Relaxed structures: ScFeAl2

One point defect at a time was put into ScFeAl2: Al vacancy; Sc-on-Al antisite; Fe vacancy. The perfect cell has 32 atoms. Its lattice was held, and the atoms relaxed.

ScFeAl2 (P4/mmm), spin-polarized, relaxed in PBEsol:
{"group": "P4/mmm", "cell": {"a": 2.931, "c": 6.953}, "sites": [["Al", "2h", 0.5, 0.5, 0.3087], ["Fe", "1b", 0, 0, 0.5], ["Sc", "1a", 0, 0, 0]]}

A neutral Al vacancy in ScFeAl2 (P4/mmm), 32-atom cell, spin-polarized, relaxed in PBEsol:
{"group": "I4mm", "cell": {"a": 8.291, "c": 13.907}, "sites": [["Al", "2a", 0, 0, 0.3425], ["Al", "2a", 0, 0, 0.6546], ["Al", "2a", 0, 0, 0.8493], ["Al", "4b", 0, 0.5, 0.1548], ["Al", "4b", 0, 0.5, 0.346], ["Al", "8c", 0.2468, 0.2468, 0.6536], ["Al", "8c", 0.2498, 0.2498, 0.3463], ["Fe", "8d", 0, 0.2442, 0.2459], ["Fe", "8d", 0, 0.2498, 0.7516], ["Sc", "8d", 0, 0.2501, 0.0024], ["Sc", "8d", 0, 0.2509, 0.4996]]}

A neutral Al vacancy in ScFeAl2 (P4/mmm), 32-atom cell, spin-polarized, relaxed in r2SCAN (doubtful):
{"group": "I4mm", "cell": {"a": 8.712, "c": 13.389}, "sites": [["Al", "2a", 0, 0, 0.3412], ["Al", "2a", 0, 0, 0.6515], ["Al", "2a", 0, 0, 0.8554], ["Al", "4b", 0, 0.5, 0.1519], ["Al", "4b", 0, 0.5, 0.3509], ["Al", "8c", 0.2468, 0.2468, 0.6503], ["Al", "8c", 0.2486, 0.2486, 0.3499], ["Fe", "8d", 0, 0.2448, 0.2435], ["Fe", "8d", 0, 0.2494, 0.7525], ["Sc", "8d", 0, 0.249, 0.0029], ["Sc", "8d", 0, 0.2494, 0.4989]]}

A neutral Sc-on-Al antisite in ScFeAl2 (P4/mmm), 32-atom cell, spin-polarized, relaxed in PBEsol:
{"group": "I4mm", "cell": {"a": 8.291, "c": 13.907}, "sites": [["Al", "2a", 0, 0, 0.3483], ["Al", "2a", 0, 0, 0.654], ["Al", "2a", 0, 0, 0.8458], ["Al", "4b", 0, 0.5, 0.1542], ["Al", "4b", 0, 0.5, 0.346], ["Al", "8c", 0.2491, 0.2491, 0.8462], ["Al", "8c", 0.2495, 0.2495, 0.1545], ["Fe", "8d", 0, 0.2499, 0.7496], ["Fe", "8d", 0, 0.2524, 0.2534], ["Sc", "2a", 0, 0, 0.1521], ["Sc", "8d", 0, 0.2484, 0.5001], ["Sc", "8d", 0, 0.2578, 0.9961]]}

A neutral Sc-on-Al antisite in ScFeAl2 (P4/mmm), 32-atom cell, spin-polarized, relaxed in r2SCAN (doubtful):
{"group": "I4mm", "cell": {"a": 8.712, "c": 13.389}, "sites": [["Al", "2a", 0, 0, 0.3521], ["Al", "2a", 0, 0, 0.6519], ["Al", "2a", 0, 0, 0.8542], ["Al", "4b", 0, 0.5, 0.1498], ["Al", "4b", 0, 0.5, 0.3493], ["Al", "8c", 0.2466, 0.2466, 0.1497], ["Al", "8c", 0.2486, 0.2486, 0.3496], ["Fe", "8d", 0, 0.2492, 0.7499], ["Fe", "8d", 0, 0.2561, 0.253], ["Sc", "2a", 0, 0, 0.1482], ["Sc", "8d", 0, 0.2483, 0.5008], ["Sc", "8d", 0, 0.257, 0.9958]]}

A neutral Fe vacancy in ScFeAl2 (P4/mmm), 32-atom cell, spin-polarized, relaxed in PBEsol:
{"group": "I4/mmm", "cell": {"a": 8.291, "c": 13.907}, "sites": [["Al", "16n", 0, 0.2439, 0.0942], ["Al", "16n", 0, 0.2516, 0.404], ["Fe", "2b", 0, 0, 0.5], ["Fe", "4c", 0, 0.5, 0], ["Fe", "8h", 0.2476, 0.2476, 0.5], ["Sc", "4d", 0, 0.5, 0.25], ["Sc", "4e", 0, 0, 0.2572], ["Sc", "8f", 0.25, 0.25, 0.25]]}

A neutral Fe vacancy in ScFeAl2 (P4/mmm), 32-atom cell, spin-polarized, relaxed in r2SCAN (doubtful):
{"group": "I4/mmm", "cell": {"a": 8.712, "c": 13.389}, "sites": [["Al", "16n", 0, 0.2397, 0.0989], ["Al", "16n", 0, 0.2517, 0.4003], ["Fe", "2b", 0, 0, 0.5], ["Fe", "4c", 0, 0.5, 0], ["Fe", "8h", 0.2494, 0.2494, 0.5], ["Sc", "4d", 0, 0.5, 0.25], ["Sc", "4e", 0, 0, 0.2585], ["Sc", "8f", 0.25, 0.25, 0.25]]}
